Relaxed structures: Ta3B2

In Ta3B2, one Ta atom in 24 (6-fold site) was replaced by Ag or Cd. All runs used one cell of 40 atoms, in which the atoms and the lattice relaxed.

Ta3B2 (P4/mbm), relaxed in HSE12s:
{"group": "P4/mbm", "cell": {"a": 6.17, "c": 3.289}, "sites": [["B", "4g", 0.1087, 0.6087, 0], ["Ta", "2a", 0, 0, 0], ["Ta", "4h", 0.1768, 0.3232, 0.5]]}

Ag substituting for Ta (6-fold site) in Ta3B2 (P4/mbm), 1 in 24, relaxed in r2SCAN:
{"group": "Imm2", "cell": {"a": 8.719, "b": 13.218, "c": 8.753}, "sites": [["Ag", "2a", 0, 0, 0.6606], ["B", "4d", 0, 0.1246, 0.1101], ["B", "4d", 0, 0.1301, 0.8986], ["B", "4d", 0, 0.3748, 0.1108], ["B", "4d", 0, 0.3755, 0.8931], ["B", "8e", 0.1086, 0.3754, 0.4987], ["B", "8e", 0.1114, 0.1309, 0.4953], ["Ta", "2a", 0, 0, 0.3237], ["Ta", "2b", 0, 0.5, 0.3226], ["Ta", "2b", 0, 0.5, 0.6768], ["Ta", "4c", 0.1771, 0, 0.9997], ["Ta", "4c", 0.1777, 0.5, 0.0013], ["Ta", "4d", 0, 0.25, 0.3234], ["Ta", "4d", 0, 0.2521, 0.678], ["Ta", "8e", 0.1769, 0.2504, 0.0015], ["Ta", "8e", 0.2473, 0.1245, 0.7511], ["Ta", "8e", 0.2498, 0.1241, 0.2499]]}

Ag substituting for Ta (6-fold site) in Ta3B2 (P4/mbm), 1 in 24, relaxed in PBEsol:
{"group": "Imm2", "cell": {"a": 8.681, "b": 13.136, "c": 8.714}, "sites": [["Ag", "2a", 0, 0, 0.6605], ["B", "4d", 0, 0.1245, 0.1101], ["B", "4d", 0, 0.1299, 0.8983], ["B", "4d", 0, 0.3747, 0.1109], ["B", "4d", 0, 0.3755, 0.893], ["B", "8e", 0.1087, 0.3752, 0.4987], ["B", "8e", 0.1112, 0.1305, 0.4957], ["Ta", "2a", 0, 0, 0.3228], ["Ta", "2b", 0, 0.5, 0.3224], ["Ta", "2b", 0, 0.5, 0.677], ["Ta", "4c", 0.1773, 0, 0.9998], ["Ta", "4c", 0.1778, 0.5, 0.0012], ["Ta", "4d", 0, 0.25, 0.323], ["Ta", "4d", 0, 0.252, 0.6782], ["Ta", "8e", 0.1771, 0.2505, 0.0016], ["Ta", "8e", 0.2474, 0.1244, 0.7512], ["Ta", "8e", 0.2498, 0.1241, 0.2499]]}

Ag substituting for Ta (6-fold site) in Ta3B2 (P4/mbm), 1 in 24, relaxed in r2SCAN+D3(BJ):
{"group": "Imm2", "cell": {"a": 8.687, "b": 13.161, "c": 8.719}, "sites": [["Ag", "2a", 0, 0, 0.6611], ["B", "4d", 0, 0.1245, 0.11], ["B", "4d", 0, 0.13, 0.8984], ["B", "4d", 0, 0.3748, 0.1108], ["B", "4d", 0, 0.3755, 0.8931], ["B", "8e", 0.1086, 0.3753, 0.4987], ["B", "8e", 0.1114, 0.1308, 0.4955], ["Ta", "2a", 0, 0, 0.324], ["Ta", "2b", 0, 0.5, 0.3226], ["Ta", "2b", 0, 0.5, 0.6769], ["Ta", "4c", 0.1772, 0, 0.9997], ["Ta", "4c", 0.1778, 0.5, 0.0013], ["Ta", "4d", 0, 0.25, 0.3232], ["Ta", "4d", 0, 0.2521, 0.6781], ["Ta", "8e", 0.177, 0.2504, 0.0015], ["Ta", "8e", 0.2473, 0.1244, 0.7511], ["Ta", "8e", 0.2498, 0.1241, 0.2498]]}

Ag substituting for Ta (6-fold site) in Ta3B2 (P4/mbm), 1 in 24, relaxed in HSE06:
{"group": "Imm2", "cell": {"a": 8.707, "b": 13.232, "c": 8.74}, "sites": [["Ag", "2a", 0, 0, 0.6615], ["B", "4d", 0, 0.1246, 0.1103], ["B", "4d", 0, 0.1304, 0.8985], ["B", "4d", 0, 0.3748, 0.1108], ["B", "4d", 0, 0.3755, 0.8927], ["B", "8e", 0.1089, 0.3754, 0.4987], ["B", "8e", 0.112, 0.1313, 0.4951], ["Ta", "2a", 0, 0, 0.3251], ["Ta", "2b", 0, 0.5, 0.3228], ["Ta", "2b", 0, 0.5, 0.6765], ["Ta", "4c", 0.1768, 0, 0.9995], ["Ta", "4c", 0.1776, 0.5, 0.0014], ["Ta", "4d", 0, 0.2499, 0.3239], ["Ta", "4d", 0, 0.2524, 0.6777], ["Ta", "8e", 0.1766, 0.2504, 0.0015], ["Ta", "8e", 0.2474, 0.1246, 0.751], ["Ta", "8e", 0.2497, 0.124, 0.2498]]}

Ag substituting for Ta (6-fold site) in Ta3B2 (P4/mbm), 1 in 24, relaxed in HSE12s:
{"group": "Imm2", "cell": {"a": 8.702, "b": 13.228, "c": 8.734}, "sites": [["Ag", "2a", 0, 0, 0.6619], ["B", "4d", 0, 0.1246, 0.1103], ["B", "4d", 0, 0.1304, 0.8986], ["B", "4d", 0, 0.3748, 0.1108], ["B", "4d", 0, 0.3754, 0.8927], ["B", "8e", 0.1088, 0.3754, 0.4987], ["B", "8e", 0.1121, 0.1314, 0.495], ["Ta", "2a", 0, 0, 0.3254], ["Ta", "2b", 0, 0.5, 0.3229], ["Ta", "2b", 0, 0.5, 0.6766], ["Ta", "4c", 0.1769, 0, 0.9997], ["Ta", "4c", 0.1775, 0.5, 0.0013], ["Ta", "4d", 0, 0.25, 0.3238], ["Ta", "4d", 0, 0.2523, 0.6776], ["Ta", "8e", 0.1767, 0.2504, 0.0014], ["Ta", "8e", 0.2473, 0.1245, 0.751], ["Ta", "8e", 0.2497, 0.124, 0.2498]]}

Cd substituting for Ta (6-fold site) in Ta3B2 (P4/mbm), 1 in 24, relaxed in r2SCAN:
{"group": "Imm2", "cell": {"a": 8.721, "b": 13.233, "c": 8.774}, "sites": [["B", "4d", 0, 0.1244, 0.1067], ["B", "4d", 0, 0.1253, 0.8897], ["B", "4d", 0, 0.3695, 0.1006], ["B", "4d", 0, 0.3751, 0.8904], ["B", "8e", 0.1084, 0.1247, 0.501], ["B", "8e", 0.11, 0.3693, 0.5062], ["Cd", "2b", 0, 0.5, 0.3318], ["Ta", "2a", 0, 0, 0.3226], ["Ta", "2a", 0, 0, 0.6769], ["Ta", "2b", 0, 0.5, 0.6807], ["Ta", "4c", 0.1777, 0.5, 0.0003], ["Ta", "4c", 0.1779, 0, 0.9982], ["Ta", "4d", 0, 0.2481, 0.3222], ["Ta", "4d", 0, 0.2499, 0.6779], ["Ta", "8e", 0.1771, 0.2493, 0.9985], ["Ta", "8e", 0.2486, 0.3747, 0.248], ["Ta", "8e", 0.2499, 0.1243, 0.2502]]}

Cd substituting for Ta (6-fold site) in Ta3B2 (P4/mbm), 1 in 24, relaxed in PBEsol:
{"group": "Imm2", "cell": {"a": 8.683, "b": 13.15, "c": 8.735}, "sites": [["B", "4d", 0, 0.1249, 0.1098], ["B", "4d", 0, 0.1304, 0.8992], ["B", "4d", 0, 0.3746, 0.1105], ["B", "4d", 0, 0.3756, 0.8932], ["B", "8e", 0.1085, 0.3752, 0.4989], ["B", "8e", 0.1101, 0.1306, 0.494], ["Cd", "2a", 0, 0, 0.6677], ["Ta", "2a", 0, 0, 0.3191], ["Ta", "2b", 0, 0.5, 0.3229], ["Ta", "2b", 0, 0.5, 0.6775], ["Ta", "4c", 0.1778, 0, 0.9998], ["Ta", "4c", 0.178, 0.5, 0.0017], ["Ta", "4d", 0, 0.2501, 0.3218], ["Ta", "4d", 0, 0.2518, 0.678], ["Ta", "8e", 0.1773, 0.2507, 0.0015], ["Ta", "8e", 0.2485, 0.1252, 0.752], ["Ta", "8e", 0.2499, 0.3757, 0.7498]]}

Cd substituting for Ta (6-fold site) in Ta3B2 (P4/mbm), 1 in 24, relaxed in r2SCAN+D3(BJ):
{"group": "Imm2", "cell": {"a": 8.688, "b": 13.175, "c": 8.74}, "sites": [["B", "4d", 0, 0.1249, 0.1096], ["B", "4d", 0, 0.1304, 0.8991], ["B", "4d", 0, 0.3747, 0.1103], ["B", "4d", 0, 0.3756, 0.8933], ["B", "8e", 0.1084, 0.3753, 0.4989], ["B", "8e", 0.11, 0.1306, 0.494], ["Cd", "2a", 0, 0, 0.6684], ["Ta", "2a", 0, 0, 0.3195], ["Ta", "2b", 0, 0.5, 0.323], ["Ta", "2b", 0, 0.5, 0.6774], ["Ta", "4c", 0.1777, 0, 0.9997], ["Ta", "4c", 0.178, 0.5, 0.0018], ["Ta", "4d", 0, 0.2501, 0.322], ["Ta", "4d", 0, 0.2518, 0.6778], ["Ta", "8e", 0.1772, 0.2507, 0.0015], ["Ta", "8e", 0.2485, 0.1252, 0.752], ["Ta", "8e", 0.25, 0.3757, 0.7498]]}

Cd substituting for Ta (6-fold site) in Ta3B2 (P4/mbm), 1 in 24, relaxed in HSE06:
{"group": "Imm2", "cell": {"a": 8.71, "b": 13.245, "c": 8.763}, "sites": [["B", "4d", 0, 0.1248, 0.1098], ["B", "4d", 0, 0.1307, 0.8992], ["B", "4d", 0, 0.3747, 0.1105], ["B", "4d", 0, 0.3756, 0.8931], ["B", "8e", 0.1086, 0.3754, 0.499], ["B", "8e", 0.1103, 0.1309, 0.4938], ["Cd", "2a", 0, 0, 0.6683], ["Ta", "2a", 0, 0, 0.3196], ["Ta", "2b", 0, 0.5, 0.3233], ["Ta", "2b", 0, 0.5, 0.6771], ["Ta", "4c", 0.1774, 0, 0.9995], ["Ta", "4c", 0.1776, 0.5, 0.0019], ["Ta", "4d", 0, 0.25, 0.3225], ["Ta", "4d", 0, 0.252, 0.6774], ["Ta", "8e", 0.1768, 0.2507, 0.0014], ["Ta", "8e", 0.2487, 0.1254, 0.7519], ["Ta", "8e", 0.25, 0.1242, 0.2498]]}

Cd substituting for Ta (6-fold site) in Ta3B2 (P4/mbm), 1 in 24, relaxed in HSE12s:
{"group": "Imm2", "cell": {"a": 8.705, "b": 13.24, "c": 8.756}, "sites": [["B", "4d", 0, 0.1249, 0.1098], ["B", "4d", 0, 0.1307, 0.8992], ["B", "4d", 0, 0.3747, 0.1104], ["B", "4d", 0, 0.3756, 0.8931], ["B", "8e", 0.1085, 0.3754, 0.499], ["B", "8e", 0.1104, 0.1309, 0.4937], ["Cd", "2a", 0, 0, 0.6686], ["Ta", "2a", 0, 0, 0.3197], ["Ta", "2b", 0, 0.5, 0.3233], ["Ta", "2b", 0, 0.5, 0.6772], ["Ta", "4c", 0.1774, 0, 0.9996], ["Ta", "4c", 0.1776, 0.5, 0.0019], ["Ta", "4d", 0, 0.2499, 0.3225], ["Ta", "4d", 0, 0.2519, 0.6774], ["Ta", "8e", 0.1768, 0.2507, 0.0014], ["Ta", "8e", 0.2487, 0.1254, 0.7519], ["Ta", "8e", 0.25, 0.3758, 0.7498]]}
